Tetragonal Zr4MoGa from first principles

This crystal was derived from Hf4FeGa (P4/mcc) by replacing Fe by Mo, then replacing Hf by Zr.

Our DFT code relaxed the cell in r2SCAN, with our DFT code's soft PAW datasets, plane waves to 500 eV, Gaussian smearing of 0.1 eV. A copy was also relaxed with the hybrid HSE06 (our DFT code), PBEsol (our DFT code) and the machine-learned potential MACE-MPA-0.

Computing times, on virtual CPUs of a shared AMD EPYC server
Method | k-points | One run
r2SCAN (our DFT code) | 5×5×6 | 60 s on 1 CPU
PBEsol (our DFT code) | 5×5×6 | 33 s on 1 CPU
r2SCAN+rVV10 (VASP) | 5×5×6 | not given
OFR2 (VASP) | 5×5×6 | not given
HSE06 (our DFT code) | 5×5×6 | 40 s on 8 CPUs
MACE-MPA-0 | n/a | under 1 s on 1 CPU
One run is the wall time to compute the 12-atom cell from scratch, at fixed geometry with those k-points, plus any analysis of its bands, orbitals and charges, which differs between methods.

HSE06 tends to make a metal's bands too wide and its moments too large, so a GGA is often nearer to measurement. The density of states is a broadened average over interpolated bands, and can be 20% or more from the value at the Fermi level itself.

Tetragonal, P4/mcc (No. 124), with a = 6.799 Å, c = 5.365 Å
Mo 2a (0, 0, 1/4)
Ga 2c (1/2, 1/2, 1/4)
Zr 8m (0.157, 0.341, 0)

Property | r2SCAN | HSE06 | PBEsol | MACE-MPA-0
Formation energy (eV/atom) | −0.205 | −0.174 | −0.205 | −0.195
Volume per atom (Å³) | 20.67 | 20.56 | 20.02 | 20.80
Bulk modulus (GPa) | 118 | 121 | 122 | 102
Density of states within 0.4 eV of E_F (states/eV per atom) | 0.99 | 0.76 | 1.04 | n/a
Shear modulus (GPa) | 35 | 38 | 36 | 28
Debye temperature from elasticity (K) | 271 | 281 | 272 | 245
Highest phonon at Γ (cm⁻¹) | n/a | 230 | 226 | 147

It has no band gap in r2SCAN, and the states at the Fermi level are mainly Zr d. It has none in HSE06 either.

At 0 K, PBEsol finds no imaginary vibration at the zone centre, though HSE06 finds it unstable, with imaginary vibration at the zone centre (down to 75i cm⁻¹).